Relaxed structures: IrPtNi2Al4

Films of IrPtNi2Al4 with (100) faces were cut to different thicknesses. Each has the bulk's composition, and bare surfaces. The in-plane lattice was held at the bulk's, and all atoms relaxed.

The (100) surface of IrPtNi2Al4 (I4mm), 4.1 Å film, relaxed in r2SCAN:
16
Lattice="4.0613 0 0 0 12.5958 0 0 0 15.028" pbc="T T F"
Al 0 10.982 6.413
Pt 2.031 0.069 6.477
Al 0 1.647 6.489
Al 0 7.842 6.479
Ir 2.031 9.364 6.497
Ni 2.031 3.259 6.636
Al 0 4.702 6.553
Ni 2.031 6.221 6.651
Ni 0 9.557 8.392
Ni 0 12.518 8.377
Al 2.031 1.544 8.549
Ir 0 3.066 8.531
Al 2.031 7.945 8.539
Al 2.031 11 8.475
Al 2.031 4.684 8.615
Pt 0 6.367 8.551

The (100) surface of IrPtNi2Al4 (I4mm), 4.1 Å film, relaxed in PBEsol:
16
Lattice="4.056 0 0 0 12.5844 0 0 0 15.028" pbc="T T F"
Al 0 10.97 6.391
Pt 2.028 0.057 6.486
Al 0 1.643 6.466
Al 0 4.705 6.535
Al 0 7.831 6.469
Ir 2.028 9.358 6.52
Ni 2.028 3.256 6.644
Ni 2.028 6.225 6.671
Ni 0 9.548 8.384
Ni 0 12.517 8.357
Ir 0 3.066 8.508
Pt 0 6.349 8.542
Al 2.028 10.998 8.493
Al 2.028 1.539 8.559
Al 2.028 4.678 8.637
Al 2.028 7.935 8.562

The (100) surface of IrPtNi2Al4 (I4mm), 6.1 Å film, relaxed in r2SCAN:
24
Lattice="4.0613 0 0 0 12.5958 0 0 0 17.0561" pbc="T T F"
Al 0 4.732 6.414
Al 0 7.871 6.357
Al 0 10.957 6.429
Al 0 1.594 6.469
Pt 2.031 0 6.612
Ni 2.031 3.233 6.64
Ni 2.031 6.321 6.646
Ir 2.031 9.38 6.57
Al 2.031 1.616 8.528
Ir 0 3.144 8.528
Al 2.031 4.721 8.528
Pt 0 6.328 8.528
Al 2.031 7.912 8.528
Ni 0 9.446 8.528
Al 2.031 10.945 8.528
Ni 0 12.566 8.528
Pt 2.031 0 10.444
Ni 2.031 3.233 10.416
Ni 2.031 6.321 10.41
Ir 2.031 9.38 10.486
Al 0 1.594 10.587
Al 0 4.732 10.642
Al 0 10.957 10.627
Al 0 7.871 10.699

The (100) surface of IrPtNi2Al4 (I4mm), 6.1 Å film, relaxed in PBEsol:
24
Lattice="4.056 0 0 0 12.5844 0 0 0 17.0561" pbc="T T F"
Al 0 4.725 6.42
Al 0 7.872 6.355
Al 0 10.95 6.408
Al 0 1.588 6.461
Ir 2.028 9.383 6.573
Pt 2.028 12.576 6.611
Ni 2.028 3.21 6.653
Ni 2.028 6.326 6.658
Al 2.028 1.6 8.528
Ir 0 3.136 8.528
Al 2.028 4.717 8.528
Pt 0 6.323 8.528
Al 2.028 7.912 8.528
Ni 0 9.444 8.528
Al 2.028 10.941 8.528
Ni 0 12.559 8.528
Ni 2.028 3.21 10.403
Ni 2.028 6.326 10.398
Pt 2.028 12.576 10.446
Ir 2.028 9.383 10.483
Al 0 1.588 10.595
Al 0 4.725 10.636
Al 0 10.95 10.649
Al 0 7.872 10.701

The (100) surface of IrPtNi2Al4 (I4mm), 8.1 Å film, relaxed in r2SCAN:
32
Lattice="4.0613 0 0 0 12.5958 0 0 0 19.0841" pbc="T T F"
Al 0 1.646 6.429
Al 0 4.74 6.415
Al 0 7.808 6.37
Al 0 10.946 6.413
Pt 2.031 0.037 6.569
Ni 2.031 3.288 6.65
Ir 2.031 9.323 6.569
Ni 2.031 6.279 6.689
Al 2.031 10.966 8.44
Ni 0 0.018 8.544
Al 2.031 1.625 8.468
Al 2.031 7.895 8.539
Ir 0 3.15 8.569
Al 2.031 4.706 8.566
Pt 0 6.298 8.624
Ni 0 9.446 8.553
Pt 2.031 0.001 10.46
Al 0 1.597 10.545
Ni 2.031 3.148 10.531
Ni 2.031 6.316 10.54
Ir 2.031 9.448 10.515
Al 0 11.004 10.518
Al 0 4.668 10.644
Al 0 7.923 10.616
Ni 0 9.585 12.434
Ni 0 12.577 12.395
Ir 0 3.025 12.515
Pt 0 6.335 12.515
Al 2.031 1.51 12.714
Al 2.031 4.648 12.671
Al 2.031 7.944 12.655
Al 2.031 11.038 12.669

The (100) surface of IrPtNi2Al4 (I4mm), 8.1 Å film, relaxed in PBEsol:
32
Lattice="4.056 0 0 0 12.5844 0 0 0 19.0841" pbc="T T F"
Al 0 1.636 6.425
Al 0 4.739 6.412
Al 0 7.81 6.366
Al 0 10.934 6.4
Pt 2.028 0.022 6.577
Ir 2.028 9.326 6.578
Ni 2.028 3.276 6.655
Ni 2.028 6.283 6.697
Ni 0 0.02 8.548
Al 2.028 1.619 8.471
Al 2.028 7.892 8.545
Al 2.028 10.955 8.453
Ir 0 3.147 8.561
Al 2.028 4.703 8.566
Pt 0 6.293 8.619
Ni 0 9.436 8.56
Pt 2.028 0.001 10.465
Al 0 1.599 10.539
Ni 2.028 3.144 10.524
Ni 2.028 6.312 10.536
Ir 2.028 9.44 10.523
Al 0 10.996 10.518
Al 0 4.663 10.631
Al 0 7.911 10.613
Ni 0 9.568 12.429
Ni 0 12.575 12.387
Ir 0 3.033 12.506
Pt 0 6.314 12.507
Al 2.028 1.518 12.718
Al 2.028 4.642 12.684
Al 2.028 7.928 12.659
Al 2.028 11.031 12.672

The (100) surface of IrPtNi2Al4 (I4mm), 10.1 Å film, relaxed in r2SCAN:
40
Lattice="4.0613 0 0 0 12.5958 0 0 0 21.1121" pbc="T T F"
Al 0 4.712 6.418
Al 0 7.859 6.356
Al 0 10.962 6.394
Al 0 1.608 6.453
Pt 2.031 0 6.575
Ir 2.031 9.379 6.573
Ni 2.031 3.217 6.67
Ni 2.031 6.315 6.663
Al 2.031 1.582 8.494
Al 2.031 4.708 8.517
Al 2.031 7.915 8.511
Al 2.031 10.981 8.477
Ni 0 0.008 8.604
Ir 0 3.121 8.594
Pt 0 6.305 8.582
Ni 0 9.48 8.578
Al 0 1.574 10.556
Ni 2.031 3.171 10.556
Al 0 4.71 10.556
Ni 2.031 6.358 10.556
Al 0 7.92 10.556
Ir 2.031 9.431 10.556
Al 0 10.985 10.556
Pt 2.031 12.57 10.556
Ni 0 0.008 12.508
Ir 0 3.121 12.518
Pt 0 6.305 12.53
Ni 0 9.48 12.534
Al 2.031 1.582 12.618
Al 2.031 4.708 12.595
Al 2.031 7.915 12.601
Al 2.031 10.981 12.636
Ni 2.031 3.217 14.443
Ni 2.031 6.315 14.449
Pt 2.031 0 14.537
Ir 2.031 9.379 14.54
Al 0 1.608 14.659
Al 0 4.712 14.694
Al 0 10.962 14.718
Al 0 7.859 14.756

The (100) surface of IrPtNi2Al4 (I4mm), 10.1 Å film, relaxed in PBEsol:
40
Lattice="4.056 0 0 0 12.5844 0 0 0 21.1121" pbc="T T F"
Al 0 4.708 6.415
Al 0 7.856 6.353
Al 0 10.952 6.384
Al 0 1.604 6.451
Ir 2.028 9.377 6.58
Pt 2.028 12.581 6.584
Ni 2.028 3.203 6.681
Ni 2.028 6.313 6.67
Al 2.028 1.58 8.504
Al 2.028 4.706 8.522
Al 2.028 7.906 8.515
Al 2.028 10.971 8.483
Ni 0 0.011 8.608
Ir 0 3.122 8.594
Pt 0 6.297 8.577
Ni 0 9.466 8.582
Al 0 1.576 10.556
Ni 2.028 3.171 10.556
Al 0 4.71 10.556
Ni 2.028 6.355 10.556
Al 0 7.907 10.556
Ir 2.028 9.422 10.556
Al 0 10.973 10.556
Pt 2.028 12.554 10.556
Ni 0 0.011 12.504
Ir 0 3.122 12.518
Pt 0 6.297 12.535
Ni 0 9.466 12.531
Al 2.028 1.58 12.608
Al 2.028 4.706 12.59
Al 2.028 7.906 12.597
Al 2.028 10.971 12.629
Ni 2.028 3.203 14.431
Ni 2.028 6.313 14.442
Ir 2.028 9.377 14.532
Pt 2.028 12.581 14.528
Al 0 1.604 14.661
Al 0 4.708 14.697
Al 0 10.952 14.728
Al 0 7.856 14.759
